Relaxed structures: Ge3N4

In Ge3N4, one N atom in 16 was replaced by C, O or Si. All runs used one cell of 28 atoms, in which the atoms and the lattice relaxed.

C substituting for N in Ge3N4 (I-43d), 1 in 16, spin-polarized, relaxed in PBE (Quantum ESPRESSO):
{"group": "R3", "cell": {"a": 9.806, "c": 11.842}, "sites": [["C", "3a", 0, 0, 0.2787], ["Ge", "9b", 0.1621, 0.708, 0.9578], ["Ge", "9b", 0.1656, 0.4581, 0.2071], ["Ge", "9b", 0.1664, 0.4567, 0.7096], ["Ge", "9b", 0.1685, 0.7089, 0.458], ["N", "3a", 0, 0, 0.0366], ["N", "3a", 0, 0, 0.5202], ["N", "3a", 0, 0, 0.7795], ["N", "9b", 0.1458, 0.7986, 0.8239], ["N", "9b", 0.1475, 0.3483, 0.0746], ["N", "9b", 0.148, 0.3522, 0.5739], ["N", "9b", 0.1494, 0.7934, 0.3234]]}

O substituting for N in Ge3N4 (I-43d), 1 in 16, relaxed in PBE (Quantum ESPRESSO):
{"group": "R3", "cell": {"a": 9.81, "c": 11.949}, "sites": [["Ge", "9b", 0.0407, 0.2076, 0.9586], ["Ge", "9b", 0.0423, 0.2087, 0.4579], ["Ge", "9b", 0.0426, 0.8261, 0.2085], ["Ge", "9b", 0.0429, 0.8356, 0.7084], ["N", "3a", 0, 0, 0.4684], ["N", "3a", 0, 0, 0.7216], ["N", "3a", 0, 0, 0.9763], ["N", "9b", 0.0162, 0.5363, 0.0101], ["N", "9b", 0.0174, 0.4808, 0.7588], ["N", "9b", 0.0184, 0.4813, 0.2591], ["N", "9b", 0.0196, 0.5369, 0.5092], ["O", "3a", 0, 0, 0.2217]]}

Si substituting for N in Ge3N4 (I-43d), 1 in 16, relaxed in PBE (Quantum ESPRESSO):
{"group": "R3", "cell": {"a": 10.119, "c": 11.8}, "sites": [["Ge", "9b", 0.0394, 0.2047, 0.9619], ["Ge", "9b", 0.0439, 0.8076, 0.2087], ["Ge", "9b", 0.0486, 0.8451, 0.7081], ["Ge", "9b", 0.0501, 0.2224, 0.4536], ["N", "3a", 0, 0, 0.4242], ["N", "3a", 0, 0, 0.7083], ["N", "3a", 0, 0, 0.9871], ["N", "9b", 0.0099, 0.4766, 0.7572], ["N", "9b", 0.0172, 0.4776, 0.2605], ["N", "9b", 0.0322, 0.5469, 0.5114], ["N", "9b", 0.138, 0.8008, 0.3435], ["Si", "3a", 0, 0, 0.2657]]}
